Relaxed structures: In3GaN4

One point defect at a time was put into In3GaN4: In vacancy (site 1 of 2); In vacancy (site 2 of 2); N interstitial. The perfect cell has 32 atoms. Its lattice was held, and the atoms relaxed.

A neutral In vacancy (site 1 of 2) in In3GaN4 (P-4m2), 32-atom cell, spin-polarized, relaxed in r2SCAN:
{"group": "Imm2", "cell": {"a": 6.868, "b": 6.868, "c": 19.61}, "sites": [["Ga", "8e", 0.2491, 0.2556, 0.5007], ["In", "2a", 0, 0, 0.1195], ["In", "2a", 0, 0, 0.6161], ["In", "2a", 0, 0, 0.8812], ["In", "2b", 0, 0.5, 0.1186], ["In", "2b", 0, 0.5, 0.3842], ["In", "2b", 0, 0.5, 0.6187], ["In", "2b", 0, 0.5, 0.8777], ["In", "8e", 0.2489, 0.252, 0.2496], ["N", "4c", 0.2243, 0.5, 0.9554], ["N", "4c", 0.2464, 0, 0.6819], ["N", "4c", 0.2476, 0, 0.9486], ["N", "4c", 0.2493, 0.5, 0.6842], ["N", "4d", 0, 0.2482, 0.815], ["N", "4d", 0, 0.249, 0.0524], ["N", "4d", 0, 0.2525, 0.551], ["N", "4d", 0, 0.2715, 0.312]]}

A neutral In vacancy (site 1 of 2) in In3GaN4 (P-4m2), 32-atom cell, spin-polarized, relaxed in PBEsol:
{"group": "Imm2", "cell": {"a": 6.857, "b": 6.857, "c": 19.571}, "sites": [["Ga", "8e", 0.2493, 0.2527, 0.5002], ["In", "2a", 0, 0, 0.1196], ["In", "2a", 0, 0, 0.6163], ["In", "2a", 0, 0, 0.8813], ["In", "2b", 0, 0.5, 0.1185], ["In", "2b", 0, 0.5, 0.3842], ["In", "2b", 0, 0.5, 0.6184], ["In", "2b", 0, 0.5, 0.879], ["In", "8e", 0.2498, 0.2514, 0.2497], ["N", "4c", 0.2266, 0.5, 0.9544], ["N", "4c", 0.2468, 0, 0.6824], ["N", "4c", 0.2478, 0, 0.9486], ["N", "4c", 0.2488, 0.5, 0.6843], ["N", "4d", 0, 0.2485, 0.0529], ["N", "4d", 0, 0.2488, 0.8152], ["N", "4d", 0, 0.2519, 0.5513], ["N", "4d", 0, 0.2729, 0.3114]]}

A neutral In vacancy (site 2 of 2) in In3GaN4 (P-4m2), 32-atom cell, spin-polarized, relaxed in r2SCAN:
{"group": "I-4m2", "cell": {"a": 6.868, "c": 19.61}, "sites": [["Ga", "2a", 0, 0, 0], ["Ga", "2b", 0, 0, 0.5], ["Ga", "4f", 0, 0.5, 0.001], ["In", "2d", 0, 0.5, 0.75], ["In", "4e", 0, 0, 0.2462], ["In", "16j", 0.248, 0.2506, 0.8828], ["N", "8i", 0, 0.2226, 0.3217], ["N", "8i", 0, 0.2488, 0.0518], ["N", "8i", 0, 0.2518, 0.5502], ["N", "8i", 0, 0.2526, 0.817]]}

A neutral In vacancy (site 2 of 2) in In3GaN4 (P-4m2), 32-atom cell, spin-polarized, relaxed in PBEsol (doubtful):
{"group": "I-4m2", "cell": {"a": 6.857, "c": 19.571}, "sites": [["Ga", "2a", 0, 0, 0], ["Ga", "2b", 0, 0, 0.5], ["Ga", "4f", 0, 0.5, 0.0018], ["In", "2d", 0, 0.5, 0.75], ["In", "4e", 0, 0, 0.246], ["In", "16j", 0.2476, 0.2502, 0.6177], ["N", "8i", 0, 0.2196, 0.3217], ["N", "8i", 0, 0.2482, 0.0526], ["N", "8i", 0, 0.2532, 0.8172], ["N", "8i", 0, 0.2534, 0.5495]]}

A neutral N interstitial in In3GaN4 (P-4m2), 32-atom cell, spin-polarized, relaxed in r2SCAN:
33
Lattice="-6.8683 0 0 0 -6.8683 0 3.4341 -3.4341 9.8048" pbc="T T T"
Ga -1.714 -5.167 0.013
Ga -1.72 -1.701 0.013
Ga -5.144 -5.32 0.154
Ga -5.159 -1.549 0.154
N -3.398 -5.178 1.076
N -0.025 -5.171 1.071
N -3.409 -1.697 1.071
N -0.036 -1.69 1.076
In -3.41 -3.437 2.323
In -0.024 -3.432 2.323
In -3.394 -6.872 2.398
In -0.04 -6.864 2.398
N -5.151 -3.434 3.544
N -5.151 -6.868 3.617
N -1.717 -3.434 3.632
N -1.717 -6.868 3.706
In -5.157 -5.112 4.851
In -1.72 -5.127 4.946
In -5.146 -1.756 4.851
In -1.714 -1.741 4.947
N -3.471 -8.621 6.168
N 0.045 -8.643 6.16
N -3.479 -5.094 6.16
N 0.036 -5.116 6.168
In -3.537 -6.855 7.358
In 0.103 -6.881 7.358
In -3.415 -3.427 7.527
In -0.02 -3.442 7.527
N -1.695 -7.558 8.511
N -1.739 -6.178 8.511
N 1.717 -6.868 8.799
N -1.717 -3.434 8.845
N 1.717 -3.434 8.801

A neutral N interstitial in In3GaN4 (P-4m2), 32-atom cell, spin-polarized, relaxed in PBEsol:
33
Lattice="-6.857 0 0 0 -6.857 0 3.4285 -3.4285 9.7856" pbc="T T T"
Ga -1.702 -5.161 0.013
Ga -1.726 -1.696 0.013
Ga -5.112 -5.319 0.16
Ga -5.174 -1.538 0.16
N -3.376 -5.182 1.083
N -0.005 -5.152 1.059
N -3.423 -1.705 1.059
N -0.053 -1.675 1.083
In -3.404 -3.439 2.32
In -0.025 -3.418 2.32
In -3.389 -6.875 2.397
In -0.04 -6.839 2.397
N -5.143 -3.428 3.536
N -5.143 -6.857 3.614
N -1.714 -3.428 3.625
N -1.714 -6.857 3.7
In 1.689 -5.101 4.839
In -5.117 -1.756 4.839
In -1.726 -5.119 4.934
In -1.702 -1.738 4.934
N 0.057 -8.676 6.133
N -3.486 -5.038 6.133
N -3.448 -8.567 6.17
N 0.019 -5.147 6.17
In 0.13 -6.923 7.326
In -3.559 -6.791 7.326
In -0.016 -3.468 7.511
In -3.412 -3.389 7.511
N -1.61 -7.525 8.507
N -1.818 -6.189 8.507
N 1.714 -6.857 8.787
N -1.714 -3.429 8.82
N 1.714 -3.429 8.782
